Monoclinic Sr4AlGaTe8 from first principles

Sr4AlGaTe8 was built from Ba2GaTe4 (P21/m) by replacing Ba by Sr, then replacing 50% of the Ga by Al in an ordered pattern.

How was it computed?
r2SCAN: meta-GGA DFT (VASP), gave the structure
PBEsol: plane-wave DFT (GPAW), relaxed for itself
PET-OMAD-S: machine-learned potential, relaxed for itself

Computing times, on virtual CPUs of a shared Intel Xeon server
Method | k-points | One run
r2SCAN (VASP) | 5×5×4 | not given
r2SCAN (GPAW) | 5×5×4 | 18 min on 8 CPUs
PBEsol (GPAW) | 5×5×4 | 3.2 min on 4 CPUs
TM (VASP) | 5×5×4 | not given
HSE06 (VASP) | 6×6×4 | not given
PET-OMAD-S | n/a | under 1 s on 1 CPU
One run is the wall time to compute the 14-atom cell from scratch, at fixed geometry with those k-points, plus any analysis of its bands, orbitals and charges, which differs between methods. HSE06 (VASP) takes its exact exchange from every second k-point along each axis.

The density of states is a broadened average over interpolated bands, and can be 20% or more from the value at the Fermi level itself. The k-mesh alone can make changes of about 3% in the density of states, so its trend here is hardly resolved.

Where are the atoms?
data_Sr4AlGaTe8
_symmetry_space_group_name_H-M 'Pm'
_symmetry_Int_Tables_number 6
_cell_length_a 8.017
_cell_length_b 6.657
_cell_length_c 9.377
_cell_angle_alpha 90
_cell_angle_beta 107.04
_cell_angle_gamma 90
loop_
_atom_site_label
_atom_site_fract_x
_atom_site_fract_y
_atom_site_fract_z
Al1 0.7609 0.5 0.8152
Ga1 0.238 0 0.1844
Te1 0.9158 0.5 0.0964
Te2 0.0853 0 0.9022
Te3 0.9195 0.5 0.6128
Te4 0.0812 0 0.3891
Te5 0.4971 0.2426 0.7457
Te6 0.5032 0.2588 0.2545
Sr1 0.2339 0.5 0.4352
Sr2 0.762 0 0.563
Sr3 0.2465 0.5 0.9354
Sr4 0.7565 0 0.0659

What does the calculation predict?
Method | Formation energy (eV/atom) | Volume per atom (Å³) | Bulk modulus (GPa) | Density of states within 0.4 eV of E_F (states/eV per atom)
r2SCAN | −1.272 | 34.18 | n/a | 0.07
PBEsol | −1.061 | 32.36 | n/a | 0.08
PET-OMAD-S | −1.074 | 32.33 | 28 | n/a

It has no band gap in r2SCAN, and the states at the Fermi level are mainly Te p. It has none in HSE06 either.

What is known of its stability?
At 0 K, PET-OMAD-S finds it unstable, with imaginary vibration in a supercell of 56 atoms (down to 57i cm⁻¹).